Relaxed structures: SnSi4C5

Shear strain was applied to SnSi4C5 between [100] and [001]. The strain is the decrease of the right angle between them, in hundredths of a radian. Indices refer to the conventional cell of the ordered crystal (I-4m2). Only the atoms relaxed in the strained cells.

SnSi4C5 (I-4m2), relaxed in PBEsol+D3 (SIESTA):
{"group": "I-4m2", "cell": {"a": 3.179, "c": 22.58}, "sites": [["C", "2a", 0, 0, 0], ["C", "4e", 0, 0, 0.1878], ["C", "4e", 0, 0, 0.4053], ["Si", "4f", 0, 0.5, 0.1421], ["Si", "4f", 0, 0.5, 0.5473], ["Sn", "2d", 0, 0.5, 0.75]]}

SnSi4C5 (I-4m2), +1.8% shear strain between [100] and [001], relaxed in PBE (our DFT code):
{"group": "Cm", "cell": {"a": 22.864, "b": 3.188, "c": 3.188, "beta": 96.98}, "sites": [["C", "2a", 0, 0, 0.9988], ["C", "2a", 0.0945, 0.5, 0.5915], ["C", "2a", 0.1874, 0, 0.1814], ["C", "2a", 0.3126, 0.5, 0.815], ["C", "2a", 0.4055, 0, 0.4062], ["Si", "2a", 0.0473, 0.5, 0.0467], ["Si", "2a", 0.1419, 0, 0.6387], ["Si", "2a", 0.3581, 0, 0.8612], ["Si", "2a", 0.4527, 0.5, 0.454], ["Sn", "2a", 0.25, 0.5, 0.2565]]}

SnSi4C5 (I-4m2), +1.8% shear strain between [100] and [001], relaxed in PBEsol+D3 (SIESTA):
{"group": "Cm", "cell": {"a": 22.747, "b": 3.179, "c": 3.179, "beta": 97.0}, "sites": [["C", "2a", 0, 0, 0.9986], ["C", "2a", 0.0947, 0.5, 0.5914], ["C", "2a", 0.1878, 0, 0.1816], ["C", "2a", 0.3122, 0.5, 0.8146], ["C", "2a", 0.4053, 0, 0.4059], ["Si", "2a", 0.0473, 0.5, 0.0469], ["Si", "2a", 0.1421, 0, 0.6388], ["Si", "2a", 0.3579, 0, 0.8614], ["Si", "2a", 0.4527, 0.5, 0.4542], ["Sn", "2a", 0.25, 0.5, 0.2567]]}

SnSi4C5 (I-4m2), +3.6% shear strain between [100] and [001], relaxed in PBE (our DFT code):
{"group": "Cm", "cell": {"a": 22.809, "b": 3.188, "c": 3.189, "beta": 95.97}, "sites": [["C", "2a", 0, 0, 0.9976], ["C", "2a", 0.0946, 0.5, 0.5885], ["C", "2a", 0.1875, 0, 0.1755], ["C", "2a", 0.3126, 0.5, 0.8174], ["C", "2a", 0.4055, 0, 0.4069], ["Si", "2a", 0.0472, 0.5, 0.0461], ["Si", "2a", 0.1419, 0, 0.6354], ["Si", "2a", 0.3581, 0, 0.8644], ["Si", "2a", 0.4527, 0.5, 0.4553], ["Sn", "2a", 0.2499, 0.5, 0.2629]]}

SnSi4C5 (I-4m2), +3.6% shear strain between [100] and [001], relaxed in PBEsol+D3 (SIESTA):
{"group": "Cm", "cell": {"a": 22.693, "b": 3.179, "c": 3.179, "beta": 95.99}, "sites": [["C", "2a", 0, 0, 0.9973], ["C", "2a", 0.0947, 0.5, 0.5882], ["C", "2a", 0.1878, 0, 0.1755], ["C", "2a", 0.3122, 0.5, 0.8167], ["C", "2a", 0.4053, 0, 0.4065], ["Si", "2a", 0.0473, 0.5, 0.0465], ["Si", "2a", 0.1421, 0, 0.6356], ["Si", "2a", 0.3579, 0, 0.8648], ["Si", "2a", 0.4527, 0.5, 0.4557], ["Sn", "2a", 0.2499, 0.5, 0.2631]]}

SnSi4C5 (I-4m2), +5.4% shear strain between [100] and [001], relaxed in PBE (our DFT code):
{"group": "Cm", "cell": {"a": 22.757, "b": 3.188, "c": 3.189, "beta": 94.95}, "sites": [["C", "2a", 0.0001, 0, 0.9965], ["C", "2a", 0.0946, 0.5, 0.5855], ["C", "2a", 0.1876, 0, 0.1696], ["C", "2a", 0.3126, 0.5, 0.8198], ["C", "2a", 0.4055, 0, 0.4077], ["Si", "2a", 0.0472, 0.5, 0.0455], ["Si", "2a", 0.1419, 0, 0.632], ["Si", "2a", 0.358, 0, 0.8676], ["Si", "2a", 0.4527, 0.5, 0.4566], ["Sn", "2a", 0.2498, 0.5, 0.2693]]}

SnSi4C5 (I-4m2), +5.4% shear strain between [100] and [001], relaxed in r2SCAN (our DFT code):
{"group": "Cm", "cell": {"a": 22.638, "b": 3.17, "c": 3.171, "beta": 94.95}, "sites": [["C", "2a", 0.0001, 0, 0.9965], ["C", "2a", 0.0947, 0.5, 0.5857], ["C", "2a", 0.1877, 0, 0.1701], ["C", "2a", 0.3125, 0.5, 0.8195], ["C", "2a", 0.4054, 0, 0.4076], ["Si", "2a", 0.0473, 0.5, 0.0454], ["Si", "2a", 0.142, 0, 0.6322], ["Si", "2a", 0.3579, 0, 0.8672], ["Si", "2a", 0.4526, 0.5, 0.4563], ["Sn", "2a", 0.2498, 0.5, 0.2694]]}

SnSi4C5 (I-4m2), +5.4% shear strain between [100] and [001], relaxed in PBEsol+D3 (SIESTA):
{"group": "Cm", "cell": {"a": 22.64, "b": 3.179, "c": 3.18, "beta": 94.97}, "sites": [["C", "2a", 0.0001, 0, 0.9959], ["C", "2a", 0.0947, 0.5, 0.5849], ["C", "2a", 0.1879, 0, 0.1694], ["C", "2a", 0.3123, 0.5, 0.819], ["C", "2a", 0.4054, 0, 0.4072], ["Si", "2a", 0.0473, 0.5, 0.046], ["Si", "2a", 0.142, 0, 0.6323], ["Si", "2a", 0.3579, 0, 0.8682], ["Si", "2a", 0.4526, 0.5, 0.4572], ["Sn", "2a", 0.2498, 0.5, 0.2697]]}
